Relaxed structures: Mg3CdS2Se2

One point defect at a time was put into Mg3CdS2Se2: Se-on-S antisite; Se vacancy. The perfect cell has 32 atoms. Its lattice was held, and the atoms relaxed.

Mg3CdS2Se2 (Cmm2), relaxed in HSE06 (VASP):
{"group": "Cmm2", "cell": {"a": 8.268, "b": 8.286, "c": 5.847}, "sites": [["Cd", "2a", 0, 0, 0.0092], ["Mg", "2b", 0, 0.5, 0.0154], ["Mg", "4c", 0.25, 0.25, 0.4871], ["S", "4e", 0, 0.2561, 0.2568], ["Se", "4d", 0.2428, 0.5, 0.7438]]}

Mg3CdS2Se2 (Cmm2), relaxed in r2SCAN (VASP):
{"group": "Cmm2", "cell": {"a": 8.261, "b": 8.281, "c": 5.841}, "sites": [["Cd", "2a", 0, 0, 0.0093], ["Mg", "2b", 0, 0.5, 0.0154], ["Mg", "4c", 0.25, 0.25, 0.4871], ["S", "4e", 0, 0.2563, 0.257], ["Se", "4d", 0.2426, 0.5, 0.7435]]}

Mg3CdS2Se2 (Cmm2), relaxed in mBEEF (VASP):
{"group": "Cmm2", "cell": {"a": 8.256, "b": 8.281, "c": 5.86}, "sites": [["Cd", "2a", 0, 0, 0.0095], ["Mg", "2b", 0, 0.5, 0.0142], ["Mg", "4c", 0.25, 0.25, 0.4874], ["S", "4e", 0, 0.2575, 0.2576], ["Se", "4d", 0.2427, 0.5, 0.7431]]}

Mg3CdS2Se2 (Cmm2), relaxed in LDA (SIESTA):
{"group": "Cmm2", "cell": {"a": 8.221, "b": 8.227, "c": 5.793}, "sites": [["Cd", "2a", 0, 0, 0.0113], ["Mg", "2b", 0, 0.5, 0.0146], ["Mg", "4c", 0.25, 0.25, 0.4867], ["S", "4e", 0, 0.2543, 0.255], ["Se", "4d", 0.2446, 0.5, 0.7453]]}

A neutral Se-on-S antisite in Mg3CdS2Se2 (Cmm2), 32-atom cell, relaxed in HSE06 (VASP):
32
Lattice="8.2677 0 5.8473 -8.2677 0 5.8473 0 -8.2855 5.8473" pbc="T T T"
Cd 0.006 -0.005 0.063
S 0 -2.122 1.503
Se 1.995 -4.134 4.335
Se -2.112 -0.008 4.333
Se -1.997 -4.126 4.364
Se 2.118 -0.012 4.362
Se 6.15 -0.012 4.362
Cd -4.134 -4.159 5.897
Mg 0.007 -4.137 5.945
Cd 4.134 -4.081 5.859
Mg -4.134 -0.078 5.884
Cd -0.006 -0.005 5.91
S -4.134 -6.266 7.348
S -0.027 -6.164 7.345
S -4.134 -2.046 7.349
S 4.134 -1.999 7.35
Se 4.134 -6.263 7.352
S 0 -2.122 7.35
Mg -2.081 -6.211 8.698
Mg 1.985 -6.212 8.748
Mg -6.204 -2.067 8.689
Mg -2.064 -2.067 8.689
Mg 2.064 -2.075 8.685
Mg 6.203 -2.075 8.685
Se -1.995 -4.134 10.183
Se 1.997 -4.126 10.212
Se 2.112 -0.008 10.18
Mg 4.134 -8.275 11.783
Mg -0.007 -4.137 11.792
S 0.027 -6.164 13.192
Mg 2.081 -6.211 14.545
Mg -1.985 -6.212 14.595

A neutral Se-on-S antisite in Mg3CdS2Se2 (Cmm2), 32-atom cell, relaxed in PBEsol (VASP):
32
Lattice="8.2446 0 5.8262 -8.2446 0 5.8262 0 -8.2551 5.8262" pbc="T T T"
Cd 0.006 -0.006 0.063
S 0.001 -2.104 1.493
Se 1.994 -4.118 4.325
Se -2.1 -0.007 4.323
Se -1.997 -4.109 4.355
Se 2.107 -0.013 4.353
Se 6.138 -0.013 4.353
Cd 4.122 -4.063 5.837
Cd -4.122 -4.145 5.874
Mg 0.007 -4.122 5.928
Mg -4.122 -0.08 5.866
Cd -0.006 -0.006 5.89
S -4.122 -6.232 7.316
S -0.029 -6.152 7.312
Se 4.122 -6.231 7.322
S -4.122 -2.051 7.318
S -0.001 -2.104 7.319
S 4.122 -2.001 7.318
Mg -2.076 -6.188 8.664
Mg 1.976 -6.19 8.716
Mg -6.186 -2.059 8.653
Mg -2.059 -2.059 8.653
Mg 2.059 -2.067 8.65
Mg 6.186 -2.067 8.65
Se 2.1 -0.007 10.149
Se -1.994 -4.118 10.151
Se 1.997 -4.109 10.181
Mg 4.122 -8.244 11.744
Mg -0.007 -4.122 11.754
S 0.029 -6.152 13.138
Mg -1.976 -6.19 14.542
Mg 2.076 -6.188 14.49

A neutral Se-on-S antisite in Mg3CdS2Se2 (Cmm2), 32-atom cell, relaxed in r2SCAN (VASP):
32
Lattice="8.2614 0 5.8406 -8.2614 0 5.8406 0 -8.2813 5.8406" pbc="T T T"
Cd 0.007 -0.005 0.065
S 0.001 -2.123 1.502
Se 1.992 -4.132 4.329
Se -2.112 -0.008 4.326
Se -1.994 -4.124 4.358
Se 2.117 -0.012 4.356
Se 6.145 -0.012 4.356
Cd -4.131 -4.157 5.891
Mg 0.007 -4.136 5.937
Cd 4.131 -4.077 5.853
Mg -4.131 -0.077 5.876
Cd -0.007 -0.005 5.906
S -4.131 -6.265 7.341
Se 4.131 -6.262 7.344
S -0.027 -6.158 7.338
S -0.001 -2.123 7.343
S -4.131 -2.042 7.342
S 4.131 -1.995 7.343
Mg -2.079 -6.208 8.688
Mg 1.984 -6.209 8.739
Mg -6.199 -2.066 8.679
Mg -2.063 -2.066 8.679
Mg 2.063 -2.074 8.676
Mg 6.199 -2.074 8.676
Se -1.992 -4.132 10.169
Se 1.994 -4.124 10.198
Se 2.112 -0.008 10.167
Mg 4.131 -8.271 11.768
Mg -0.007 -4.136 11.777
S 0.027 -6.158 13.179
Mg 2.079 -6.208 14.529
Mg -1.984 -6.209 14.579

A neutral Se-on-S antisite in Mg3CdS2Se2 (Cmm2), 32-atom cell, relaxed in mBEEF (VASP):
32
Lattice="8.2559 0 5.8595 -8.2559 0 5.8595 0 -8.2811 5.8595" pbc="T T T"
Cd 0.007 -0.006 0.055
S 0 -2.127 1.51
Se 1.987 -4.132 4.341
Se -2.116 -0.008 4.338
Se -1.991 -4.124 4.371
Se 2.12 -0.01 4.368
Se 6.136 -0.01 4.368
Cd -4.128 -4.156 5.907
Cd 4.128 -4.084 5.864
Mg -4.128 -0.076 5.898
Cd -0.007 -0.006 5.914
Mg 0.006 -4.135 5.957
S -4.128 -6.269 7.369
Se 4.128 -6.264 7.369
S -0.026 -6.154 7.365
S 0 -2.127 7.37
S -4.128 -2.036 7.37
S 4.128 -1.994 7.368
Mg -2.076 -6.208 8.717
Mg -6.196 -2.066 8.71
Mg -2.06 -2.066 8.71
Mg 2.062 -2.074 8.705
Mg 6.194 -2.074 8.705
Mg 1.984 -6.207 8.767
Se -1.987 -4.132 10.2
Se 1.991 -4.124 10.231
Se 2.116 -0.008 10.198
Mg 4.128 -8.272 11.809
Mg -0.006 -4.135 11.817
S 0.026 -6.154 13.225
Mg -1.984 -6.207 14.627
Mg 2.076 -6.208 14.577

A neutral Se-on-S antisite in Mg3CdS2Se2 (Cmm2), 32-atom cell, relaxed in LDA (SIESTA):
32
Lattice="8.2206 0 5.7934 -8.2206 0 5.7934 0 -8.2275 5.7934" pbc="T T T"
Cd 0.007 -0.006 0.076
S 0.001 -2.093 1.479
Se -2 -4.096 4.335
Se 1.996 -4.104 4.301
Se -2.084 -0.008 4.3
Se 2.091 -0.014 4.333
Se 6.13 -0.014 4.333
Cd 4.11 -4.039 5.809
Mg -4.11 -0.079 5.823
Cd -4.11 -4.13 5.856
Mg 0.008 -4.109 5.886
Cd -0.007 -0.006 5.87
S -4.11 -6.207 7.271
Se 4.11 -6.206 7.273
S -0.027 -6.136 7.267
S -0.001 -2.093 7.272
S -4.11 -2.047 7.273
S 4.11 -1.995 7.273
Mg -2.07 -6.168 8.616
Mg -6.169 -2.051 8.605
Mg -2.052 -2.051 8.605
Mg 2.052 -2.063 8.603
Mg 6.169 -2.063 8.603
Mg 1.974 -6.171 8.669
Se -1.996 -4.104 10.095
Se 2 -4.096 10.128
Se 2.084 -0.008 10.094
Mg 4.11 -8.214 11.668
Mg -0.008 -4.109 11.679
S 0.027 -6.136 13.06
Mg 2.07 -6.168 14.409
Mg -1.974 -6.171 14.462

A neutral Se vacancy in Mg3CdS2Se2 (Cmm2), 32-atom cell, relaxed in HSE06 (VASP):
31
Lattice="8.2677 0 5.8473 -8.2677 0 5.8473 0 -8.2855 5.8473" pbc="T T T"
Se 2.022 -4.125 4.349
Se -1.99 -4.169 4.38
Se -2.12 0 4.374
Se 2.259 0 4.376
Cd 7.577 0 5.416
Cd 4.138 -4.158 5.933
Cd -4.13 -4.127 5.933
Mg -4.198 0 5.921
Cd 0.06 0 5.877
Mg 4.314 0 5.949
Mg 0.025 -4.176 5.984
S -0.018 -6.253 7.27
S 8.25 -2.033 7.27
S -4.094 -6.271 7.364
S 4.185 -6.3 7.405
S 0.021 -2.1 7.375
S -4.082 -1.985 7.405
S 4.174 -2.015 7.364
Mg -2.003 -6.207 8.693
Mg 2.032 -6.248 8.657
Mg 6.264 -2.078 8.693
Mg -6.236 -2.038 8.657
Mg -2.011 -2.043 8.748
Mg 2.095 -2.028 8.741
Se 2.022 -4.161 10.196
Se -1.99 -4.116 10.227
Se 1.952 0 10.282
Mg 0.025 -4.11 11.832
S 0.021 -6.185 13.222
Mg 2.095 -6.257 14.588
Mg -2.011 -6.242 14.596

A neutral Se vacancy in Mg3CdS2Se2 (Cmm2), 32-atom cell, relaxed in PBEsol (VASP):
31
Lattice="8.2446 0 5.8262 -8.2446 0 5.8262 0 -8.2551 5.8262" pbc="T T T"
Se 2.02 -4.109 4.337
Se -1.992 -4.163 4.366
Se -2.108 0 4.362
Se 2.255 0 4.369
Cd 7.556 0 5.402
Cd 4.127 -4.15 5.916
Cd -4.118 -4.105 5.916
Mg -4.19 0 5.902
Cd 0.065 0 5.857
Mg 4.344 0 5.906
Mg 0.019 -4.157 5.969
S -0.024 -6.261 7.218
S 8.221 -1.994 7.218
S -4.08 -6.242 7.324
S 0.015 -2.08 7.349
S 4.164 -2.013 7.324
S 4.179 -6.272 7.38
S -4.065 -1.983 7.38
Mg 2.022 -6.23 8.617
Mg -6.222 -2.026 8.617
Mg -1.999 -6.179 8.656
Mg 6.246 -2.077 8.656
Mg 2.092 -2.016 8.701
Mg -2 -1.984 8.753
Se -1.992 -4.092 10.193
Se 2.02 -4.146 10.163
Se 1.92 0 10.26
Mg 0.019 -4.098 11.795
S 0.015 -6.175 13.175
Mg 2.092 -6.239 14.527
Mg -2 -6.272 14.579

A neutral Se vacancy in Mg3CdS2Se2 (Cmm2), 32-atom cell, relaxed in r2SCAN (VASP):
31
Lattice="8.2614 0 5.8406 -8.2614 0 5.8406 0 -8.2813 5.8406" pbc="T T T"
Se 2.02 -4.12 4.341
Se -1.986 -4.167 4.376
Se -2.119 0 4.37
Se 2.267 0 4.372
Cd 7.53 0 5.377
Cd 4.133 -4.159 5.93
Cd -4.128 -4.123 5.93
Mg -4.199 0 5.912
Cd 0.065 0 5.869
Mg 4.314 0 5.95
Mg 0.027 -4.177 5.978
S -0.018 -6.259 7.255
S 8.244 -2.023 7.255
S -4.089 -6.268 7.36
S 0.024 -2.103 7.366
S -4.076 -1.98 7.401
S 4.172 -2.013 7.36
Mg 2.028 -6.248 8.644
Mg -6.234 -2.034 8.644
Mg -1.997 -6.204 8.684
Mg 6.264 -2.077 8.684
Mg -2.004 -2.042 8.741
Mg 2.095 -2.025 8.735
Se 2.02 -4.161 10.182
Se -1.986 -4.114 10.216
Se 1.94 0 10.277
Mg 0.027 -4.104 11.819
S -4.076 -6.301 13.241
S 0.024 -6.179 13.207
Mg 2.095 -6.256 14.575
Mg -2.004 -6.239 14.581

A neutral Se vacancy in Mg3CdS2Se2 (Cmm2), 32-atom cell, relaxed in mBEEF (VASP):
31
Lattice="8.2559 0 5.8595 -8.2559 0 5.8595 0 -8.2811 5.8595" pbc="T T T"
Se -1.976 -4.165 4.39
Se 2.012 -4.125 4.357
Se -2.125 0 4.382
Se 2.269 0 4.381
Cd 7.524 0 5.382
Cd -4.126 -4.133 5.926
Cd 4.13 -4.148 5.926
Mg -4.194 0 5.939
Cd 0.064 0 5.87
Mg 0.03 -4.176 6.003
Mg 4.289 0 5.991
S -0.013 -6.224 7.311
S 8.243 -2.057 7.311
S -4.088 -6.269 7.393
S 4.178 -6.298 7.422
S 0.027 -2.105 7.389
S -4.078 -1.983 7.422
S 4.167 -2.012 7.393
Mg -1.998 -6.206 8.717
Mg 2.032 -6.24 8.682
Mg -2.007 -2.076 8.74
Mg 6.258 -2.075 8.717
Mg -6.223 -2.041 8.682
Mg 2.09 -2.027 8.766
Se 2.012 -4.156 10.217
Se -1.976 -4.116 10.25
Se 1.962 0 10.297
Mg 0.03 -4.105 11.862
S 0.027 -6.177 13.248
Mg 2.09 -6.254 14.625
Mg -2.007 -6.205 14.6

A neutral Se vacancy in Mg3CdS2Se2 (Cmm2), 32-atom cell, relaxed in LDA (SIESTA):
31
Lattice="8.2206 0 5.7934 -8.2206 0 5.7934 0 -8.2275 5.7934" pbc="T T T"
Se -1.998 -4.163 4.341
Se 2.019 -4.097 4.313
Se -2.097 0 4.336
Se 2.25 0 4.352
Cd 7.537 0 5.388
Cd 0.067 0 5.832
Mg 4.386 0 5.831
Cd -4.104 -4.086 5.897
Mg 0.011 -4.14 5.93
Cd 4.117 -4.142 5.897
Mg -4.183 0 5.864
S -0.033 -6.262 7.155
S 8.187 -1.965 7.155
S -4.065 -6.222 7.265
S 4.174 -6.25 7.342
S 0.007 -2.064 7.307
S -4.047 -1.978 7.342
S 4.156 -2.005 7.265
Mg 2.015 -6.216 8.566
Mg -1.998 -6.147 8.609
Mg 6.222 -2.08 8.609
Mg -6.206 -2.012 8.566
Mg 2.088 -2.007 8.643
Mg -1.99 -1.92 8.747
Se -1.998 -4.065 10.135
Se 2.019 -4.131 10.106
Se 1.892 0 10.206
Mg 0.011 -4.087 11.723
S 0.007 -6.164 13.1
Mg 2.088 -6.221 14.436
Mg -1.99 -6.308 14.54
